Relaxed structures: Y8Ag2Ga

The outermost plane of Ag on both faces of a (100) film of Y8Ag2Ga was replaced by Li, Cu or Cd. The film has 11 atoms in its cell. They relaxed, at the in-plane lattice that an earlier step gave it.

A (100) film of Y8Ag2Ga, about 8 Å thick (on the ordered crystal's own axes), relaxed in PBEsol (GPAW):
11
Lattice="5.1149 0 0 0 6.834 0 0 0 19.621" pbc="T T F"
Ag 0 6.765 6.715
Y 0 3.79 6.762
Y 2.557 1.619 7.003
Y 2.557 5.3 8.264
Y 0 0.989 9.276
Ga 2.557 2.646 9.81
Y 0 4.303 10.345
Y 2.557 6.826 11.357
Y 2.557 3.673 12.618
Y 0 1.502 12.859
Ag 0 5.361 12.906

A (100) film of Y8Ag2Ga, about 8 Å thick (on the ordered crystal's own axes), with Li for the outermost Ag, relaxed in PBEsol (GPAW):
11
Lattice="5.1149 0 0 0 6.834 0 0 0 19.1912" pbc="T T F"
Li 0 0.204 5.726
Y 2.557 1.895 6.791
Y 0 3.917 6.813
Y 2.557 5.385 8.1
Y 0 0.899 8.867
Ga 2.557 2.646 9.596
Y 0 4.393 10.324
Y 2.557 6.741 11.091
Y 0 1.375 12.378
Y 2.557 3.397 12.4
Li 0 5.088 13.465

A (100) film of Y8Ag2Ga, about 8 Å thick (on the ordered crystal's own axes), with Cu for the outermost Ag, relaxed in PBEsol (GPAW):
11
Lattice="5.1149 0 0 0 6.834 0 0 0 19.1912" pbc="T T F"
Y 0 3.715 6.504
Y 2.557 1.435 6.838
Cu 0 6.452 6.905
Y 2.557 5.226 8.034
Y 0 1.015 9.098
Ga 2.557 2.646 9.596
Y 0 4.277 10.093
Y 2.557 0.066 11.157
Cu 0 5.674 12.286
Y 2.557 3.857 12.353
Y 0 1.577 12.687

A (100) film of Y8Ag2Ga, about 8 Å thick (on the ordered crystal's own axes), with Cd for the outermost Ag, relaxed in PBEsol (GPAW):
11
Lattice="5.1149 0 0 0 6.834 0 0 0 19.1912" pbc="T T F"
Cd 0 6.741 6.325
Y 0 3.714 6.593
Y 2.557 1.621 6.818
Y 2.557 5.29 8.05
Y 0 0.991 9.063
Ga 2.557 2.646 9.596
Y 0 4.301 10.128
Y 2.557 0.002 11.141
Y 2.557 3.671 12.373
Y 0 1.579 12.598
Cd 0 5.385 12.866
